Crystal record: SnPtS4 (Imma)

The starting structure is that of SnS2 (Fd-3m), with 1/2 of the Sn replaced by Pt in one ordered arrangement.

Method
Structure relaxed by PBEsol in the program Quantum ESPRESSO. Also run on that structure: the hybrid PBE0@PBE (GPAW). Relaxed separately: the machine-learned potential SevenNet-0.

Computing times, on virtual CPUs of a shared server
Method | k-points | One run
PBEsol (Quantum ESPRESSO) | 5×5×5 | 4.9 min on 8 CPUs
SCAN (VASP) | 5×5×5 | not given
PBE0@PBE (GPAW) | 3×3×3 | not given
SevenNet-0 | n/a | under 1 s on 1 CPU
One run is the wall time to compute the 12-atom cell from scratch, at fixed geometry with those k-points, plus any analysis of its bands, orbitals and charges, which differs between methods.

The PBE0@PBE k-mesh misses a band edge, which was reached by a step of 0.34 eV along the PBEsol bands. Spin-orbit coupling is left out of the properties listed below, though the crystal holds Pt. The formation energy's elemental references include the S8 molecule.

Structure
The crystal is orthorhombic (Imma). Its primitive cell in extended XYZ format, in Å:
12
Lattice="-3.5531 3.6557 5.0499 3.5531 -3.6557 5.0499 3.5531 3.6557 -5.0499" pbc="T T T"
S 3.553 -0.243 2.54
S 0 0.243 7.59
S 1.807 1.828 5.189
S 1.746 5.484 0.139
S 0 3.899 2.51
S 3.553 3.412 -2.54
S 1.746 1.828 -0.139
S 1.807 -1.828 4.911
Sn 0 0 5.05
Sn 3.553 0 0
Pt 1.777 -1.828 2.525
Pt 1.777 1.828 -2.525

Properties
Property | Method and value
Band gap (eV) | PBEsol gives 0.65, PBE0@PBE gives 2.26
Formation energy (eV/atom) | PBEsol gives −0.454, SevenNet-0 gives −0.331
Volume per atom (Å³) | PBEsol gives 21.86, SevenNet-0 gives 23.22
Bulk modulus (GPa) | SevenNet-0 gives 28

In PBEsol the gap is indirect; the valence edge is mainly S p; the conduction edge is mainly S p and Pt d.

Stability
At 0 K, SevenNet-0 finds no imaginary vibration at the zone centre.